Relaxed structures: In4Ga2As3Sb3

One point defect at a time was put into In4Ga2As3Sb3: As vacancy (site 3 of 3); Sb-on-As antisite (site 3 of 3). The perfect cell has 24 atoms. Its lattice was held, and the atoms relaxed.

In4Ga2As3Sb3 (Pm), relaxed in r2SCAN:
{"group": "Pm", "cell": {"a": 7.582, "b": 4.377, "c": 10.755, "beta": 90.21}, "sites": [["As", "1a", 0.347, 0, 0.5988], ["As", "1a", 0.6767, 0, 0.9067], ["As", "1b", 0.1533, 0.5, 0.9199], ["Ga", "1a", 0.659, 0, 0.6754], ["Ga", "1a", 0.9977, 0, 0.9841], ["In", "1a", 0.3341, 0, 0.3513], ["In", "1b", 0.1766, 0.5, 0.6756], ["In", "1b", 0.4989, 0.5, 0.9845], ["In", "1b", 0.8343, 0.5, 0.3326], ["Sb", "1a", 0.0045, 0, 0.2334], ["Sb", "1b", 0.4956, 0.5, 0.2453], ["Sb", "1b", 0.8223, 0.5, 0.5926]]}

A neutral As vacancy (site 3 of 3) in In4Ga2As3Sb3 (Pm), 24-atom cell, relaxed in r2SCAN:
23
Lattice="-7.5817 4.3773 0.0136 7.5817 4.3773 -0.0136 0.0193 4.3773 -10.7554" pbc="T T T"
Ga -6.947 8.755 -10.631
Sb -3.794 6.539 -8.313
Sb 3.788 6.593 -8.327
Sb 0.101 8.755 -8.215
Sb 0.042 4.377 -8.063
In -1.318 6.646 -7.128
In -1.318 10.863 -7.128
In -4.93 8.755 -7.015
In 2.646 8.755 -6.998
As 2.48 4.377 -4.321
Sb 6.072 6.448 -4.304
Sb -1.51 6.684 -4.29
As 2.628 8.755 -4.331
In 1.216 2.137 -3.54
Ga -2.565 4.377 -3.47
In 1.216 6.617 -3.54
Ga 4.665 4.377 -3.092
As -2.463 4.377 -0.992
As 1.21 2.212 -0.877
As 1.21 6.543 -0.877
In 3.93 6.306 -0.49
In -3.651 6.827 -0.476
Ga -0.065 4.377 -0.142

A neutral As vacancy (site 3 of 3) in In4Ga2As3Sb3 (Pm), 24-atom cell, relaxed in PBEsol:
23
Lattice="-7.5468 4.359 0.0116 7.5468 4.359 -0.0116 0.0164 4.359 -10.7108" pbc="T T T"
Ga -6.903 8.718 -10.581
Sb -3.79 6.511 -8.321
Sb 3.757 6.566 -8.333
Sb 0.115 8.718 -8.185
Sb 0.04 4.359 -8.005
In -1.331 6.629 -7.09
In -1.331 10.807 -7.09
In -4.892 8.718 -6.97
In 2.652 8.718 -6.949
As 2.477 4.359 -4.291
Sb 6.02 6.392 -4.276
Sb -1.527 6.685 -4.265
As 2.621 8.718 -4.3
In 1.194 2.131 -3.537
Ga -2.536 4.359 -3.451
In 1.194 6.587 -3.537
Ga 4.623 4.359 -2.978
As -2.457 4.359 -0.975
As 1.213 2.212 -0.879
As 1.213 6.506 -0.879
In 3.927 6.252 -0.539
In -3.62 6.825 -0.528
Ga -0.057 4.359 -0.159

A neutral Sb-on-As antisite (site 3 of 3) in In4Ga2As3Sb3 (Pm), 24-atom cell, relaxed in r2SCAN:
24
Lattice="-7.5817 4.3773 0.0136 7.5817 4.3773 -0.0136 0.0193 4.3773 -10.7554" pbc="T T T"
Sb 0.084 4.377 -8.248
Sb 0.049 8.755 -8.24
Sb 3.76 6.54 -8.092
Sb -3.821 6.592 -8.078
In -1.237 6.549 -7.207
In -1.237 10.96 -7.207
In 2.551 8.755 -6.993
In 2.529 4.377 -6.927
Sb -1.332 6.551 -4.417
Sb 6.25 6.581 -4.431
As 2.606 4.377 -4.302
As 2.643 8.755 -4.328
Ga 4.994 4.377 -3.634
Ga -2.581 4.377 -3.489
In -6.242 6.548 -3.475
In 1.34 6.584 -3.488
As -2.444 4.377 -1.001
Sb 5.136 4.377 -1.004
As 1.166 2.186 -0.863
As 1.166 6.569 -0.863
Ga -0.017 4.377 -0.153
In -3.849 2.274 -0.115
In -3.849 6.481 -0.115
Ga 0.089 8.755 -0.142

A neutral Sb-on-As antisite (site 3 of 3) in In4Ga2As3Sb3 (Pm), 24-atom cell, relaxed in PBEsol:
24
Lattice="-7.5468 4.359 0.0116 7.5468 4.359 -0.0116 0.0164 4.359 -10.7108" pbc="T T T"
Sb 0.086 4.359 -8.217
Sb 0.054 8.718 -8.21
Sb 3.741 6.509 -8.061
Sb -3.806 6.568 -8.05
In -1.23 6.522 -7.177
In -1.23 10.914 -7.177
In 2.542 8.718 -6.962
In 2.514 4.359 -6.886
Sb -1.328 6.522 -4.401
Sb 6.219 6.555 -4.412
As 2.587 4.359 -4.275
As 2.626 8.718 -4.312
Ga 4.97 4.359 -3.617
Ga -2.571 4.359 -3.474
In -6.218 6.518 -3.46
In 1.329 6.559 -3.472
As -2.434 4.359 -0.992
Sb 5.112 4.359 -0.993
As 1.159 2.178 -0.855
As 1.159 6.54 -0.855
Ga -0.015 4.359 -0.16
In -3.833 2.265 -0.12
In -3.833 6.453 -0.12
Ga 0.093 8.718 -0.148
